Relaxed structures from a DFT study of Si (Fd-3m) with Ga on 1.85% of the Si sites (9.2×10²⁰ cm⁻³); periodic array of neutral dopants, at the undoped r2SCAN lattice

They can include metastable forms, forms that only their symmetry keeps from distorting, and reference structures, such as a clean host or a free molecule. Many lattices were held, and may come from another functional.

A doped cell (GaSi53), relaxed in r2SCAN on the undoped crystal's lattice:
{"group": "F-43m", "cell": {"a": 16.333}, "sites": [["Ga", "4b", 0, 0, 0.5], ["Si", "4c", 0.25, 0.25, 0.25], ["Si", "16e", 0.0833, 0.0833, 0.9167], ["Si", "16e", 0.0841, 0.0841, 0.5841], ["Si", "16e", 0.1665, 0.1665, 0.1665], ["Si", "16e", 0.1667, 0.1667, 0.8333], ["Si", "24f", 0, 0, 0.1668], ["Si", "24g", 0.0831, 0.25, 0.75], ["Si", "48h", 0.0007, 0.1666, 0.6666], ["Si", "48h", 0.0833, 0.0833, 0.2504]]}
